Relaxed structures: MoVS4

In MoVS4, one V atom in 4 was replaced by Sc, Cr or Bi. All runs used one cell of 24 atoms, in which the atoms and the lattice relaxed.

Sc substituting for V in MoVS4 (P-6m2), 1 in 4, spin-polarized, relaxed in PBE+D3(BJ) (VASP):
{"group": "P-6m2", "cell": {"a": 6.366, "c": 11.832}, "sites": [["Mo", "1d", "1/3", "2/3", 0.5], ["Mo", "3k", 0.3334, 0.1667, 0.5], ["S", "2g", 0, 0, 0.3689], ["S", "2h", "1/3", "2/3", 0.1206], ["S", "6n", 0.0004, 0.5002, 0.3689], ["S", "6n", 0.3522, 0.1761, 0.1302], ["Sc", "1a", 0, 0, 0], ["V", "3j", 0.5069, 0.0138, 0]]}

Bi substituting for V in MoVS4 (P-6m2), 1 in 4, spin-polarized, relaxed in PBE+D3(BJ) (VASP):
{"group": "P-6m2", "cell": {"a": 6.454, "c": 11.855}, "sites": [["Bi", "1a", 0, 0, 0], ["Mo", "1d", "1/3", "2/3", 0.5], ["Mo", "3k", 0.3334, 0.1667, 0.5], ["S", "2g", 0, 0, 0.37], ["S", "2h", "1/3", "2/3", 0.1207], ["S", "6n", 0.0006, 0.5003, 0.3704], ["S", "6n", 0.3742, 0.1871, 0.1334], ["V", "3j", 0.5052, 0.0103, 0]]}
